Computed properties of YPd5Ga (P4/mmm)

This crystal was modelled from YPd5Si (P4/mmm) by replacing Si by Ga.

r2SCAN: meta-GGA DFT, gave the structure
HSE06: hybrid DFT, relaxed for itself
PBEsol: plane-wave DFT, relaxed for itself

Computing times, on virtual CPUs of a shared Intel Xeon server
Method | k-points | One run
r2SCAN | 9×9×5 | 76 s on 1 CPU
PBEsol | 9×9×5 | 46 s on 1 CPU
r2SCAN+rVV10 | 9×9×5 | 47 s on 1 CPU
HSE06 | 7×7×4 | 63 s on 4 CPUs
One run is the wall time to compute the 7-atom cell from scratch, at fixed geometry with those k-points, plus any analysis of its bands, orbitals and charges, which differs between methods.

The resistivity is only the part that phonons cause in a perfect, ordered crystal, by the Boltzmann equation with harmonic phonons and no thermal expansion. In tests, half of 74 compounds measured 1.1 to 2 times r2SCAN's value, or 1.2 to 2.1 times PBEsol's, in part from their defects. A quarter measured more, carbides often several times as much, and a few about a third less than was computed. The mean over directions is the inverse of the mean conductivity, and is near a polycrystal's value. HSE06 tends to make a metal's bands too wide and its moments too large, so a GGA is often nearer to measurement. The density of states is a broadened average over interpolated bands, and can be 20% or more from the value at the Fermi level itself.

The crystal is tetragonal (P4/mmm). Its primitive cell in POSCAR format:
YPd5Ga
1.0
4.077 0 0
0 4.077 0
0 0 7.0944
Ga Y Pd
1 1 5
Direct
0.5 0.5 0.5
0 0 0
0.5 0.5 0
0 0.5 0.2919
0 0.5 0.7081
0.5 0 0.2919
0.5 0 0.7081

Property | Method and value
Formation energy (eV/atom) | r2SCAN gives −0.744, HSE06 gives −0.913, PBEsol gives −0.699
Volume per atom (Å³) | r2SCAN gives 16.85, HSE06 gives 16.89, PBEsol gives 16.46
Resistivity from phonons at 300 K (mean over directions), in μΩ cm | r2SCAN gives 9.22, PBEsol gives 10.84
Bulk modulus (GPa) | PBEsol gives 148
Density of states at E_F (states/eV per atom) | r2SCAN gives 0.31, HSE06 gives 0.25, PBEsol gives 0.39
Shear modulus (GPa) | PBEsol gives 50

It has no band gap in r2SCAN. It has none in HSE06 either.

At 0 K, r2SCAN finds no imaginary vibration in a supercell of 126 atoms.